Crystal record: KHgNO3Cl2 (P63/mmc)

This crystal was derived from CsHgNO3Cl2 (P63/mmc) by replacing Cs by K.

How was it computed?
We optimised the atoms and lattice with plane-wave r2SCAN in VASP, keeping the symmetry. We then ran the hybrid HSE06 (VASP) on the result.

Computing times, on virtual CPUs of a shared Intel Xeon server
Method | k-points | One run
r2SCAN (VASP) | 5×5×2 | 4 min on 2 CPUs
LAK (VASP) | 5×5×2 | 9.2 min on 1 CPU
CAM-B3LYP (VASP) | 3×3×1 | 3.2 min on 6 CPUs
HSE06 (VASP) | 3×3×1 | 3.3 min on 6 CPUs
One run is the wall time to compute the 16-atom cell from scratch, at fixed geometry with those k-points, plus any analysis of its bands, orbitals and charges, which differs between methods.

A machine-learned potential finds that this structure, once disturbed, distorts and gains at least 6 meV per atom. Spin-orbit coupling is left out of the properties listed below, though the crystal holds Hg.

What does the calculation predict?
Property | r2SCAN | HSE06
Band gap (eV) | 3.73 | 4.95
Formation energy (eV/atom) | −0.937 | n/a
Volume per atom (Å³) | 19.91 | n/a
Harmonic-mean electron mass (m_e) | 1.227 | n/a

In r2SCAN the gap is nearly direct; the valence edge is mainly O p; the conduction edge is mainly Hg s and Cl p. CAM-B3LYP typically makes a semiconductor's gap 2.5 eV too wide. The hybrid CAM-B3LYP in the program VASP disagrees on the band gap, giving 8.11 eV. Local-orbital optB88-vdW in the program SIESTA disagrees on the harmonic-mean electron mass, giving 1.844 m_e.

What is known of its stability?
At 0 K, the machine-learned potential SevenNet-l3i5 finds it unstable, with imaginary vibration at the zone centre (down to 45i cm⁻¹).

Where are the atoms?
The crystal is hexagonal (P63/mmc). Its primitive cell in fractional coordinates:
a, b, c = 5.627, 5.627, 11.615 Å; α, β, γ = 90°, 90°, 120°
N 0.3333 0.6667 0.75
N 0.6667 0.3333 0.25
O 0.7963 0.5927 0.25
O 0.2037 0.4073 0.75
O 0.2037 0.7963 0.75
O 0.7963 0.2037 0.25
O 0.4073 0.2037 0.25
O 0.5927 0.7963 0.75
Cl 0.3333 0.6667 0.0487
Cl 0.6667 0.3333 0.9513
Cl 0.6667 0.3333 0.5487
Cl 0.3333 0.6667 0.4513
K 0 0 0
K 0 0 0.5
Hg 0.3333 0.6667 0.25
Hg 0.6667 0.3333 0.75